Computed properties of GdIrAgAl5 (C2/m)

This crystal was modelled from LaIrAgAl5 (Imm2) by rearranging the Ag and Ir atoms into a pattern of space group C2/m, then replacing La by Gd.

How was it computed?
We optimised the atoms and lattice with plane-wave PBEsol in our DFT code, keeping the symmetry. We then ran PBEsol+U (VASP; U = 6 eV on Gd f) on the result. For comparison we relaxed it with the hybrid HSE06 (our DFT code).

Computing times, on virtual CPUs of a shared AMD EPYC server
Method | k-points | One run
PBEsol (our DFT code) | 5×5×4 | 2.6 min on 1 CPU
PBEsol+U (VASP) | 5×5×4 | not given
r2SCAN (our DFT code) | 5×5×4 | 1.7 min on 2 CPUs
MS-B86bl (VASP) | 5×5×4 | not given
HSE06 (our DFT code) | 5×5×4 | 2.8 min on 12 CPUs
One run is the wall time to compute the 16-atom cell from scratch, at fixed geometry with those k-points, plus any analysis of its bands, orbitals and charges, which differs between methods.

PBEsol: Without U the 4f levels lie too near the Fermi level. HSE06: An open 4f shell can settle in one of several states, which need not be the lowest. PBEsol+U: An open 4f shell can settle in one of several states. HSE06 tends to make a metal's bands too wide and its moments too large, so a GGA is often nearer to measurement. Bulk GdIrAgAl5 was computed with parallel spins. At its relaxed geometry under PBEsol, one antiparallel start ends within 15 meV per magnetic atom, so the true order is left open.

What does the calculation predict?
Property | Method and value
Formation energy (eV/atom) | PBEsol gives −0.500, HSE06 gives −0.559
Spin moment per atom (μB) | PBEsol gives 0.87, HSE06 gives 0.89, PBEsol+U gives 0.89
Volume per atom (Å³) | PBEsol gives 18.08, HSE06 gives 18.37
Bulk modulus (GPa) | PBEsol gives 102

It has no band gap in PBEsol. It has none in HSE06 either.

What is known of its stability?
At 0 K, PBEsol finds no imaginary vibration at the zone centre.

Where are the atoms?
data_GdIrAgAl5
_symmetry_space_group_name_H-M 'C2/m'
_symmetry_Int_Tables_number 12
_cell_length_a 8.429
_cell_length_b 9.708
_cell_length_c 8.029
_cell_angle_alpha 90
_cell_angle_beta 118.31
_cell_angle_gamma 90
loop_
_atom_site_label
_atom_site_fract_x
_atom_site_fract_y
_atom_site_fract_z
Al1 0 0.5 0.5
Al2 0 0.5 0
Al3 0.1808 0.3504 0.3345
Al4 0.305 0.149 0.1441
Ag1 0 0.2413 0.5
Ir1 0 0.2531 0
Gd1 0.0071 0 0.2421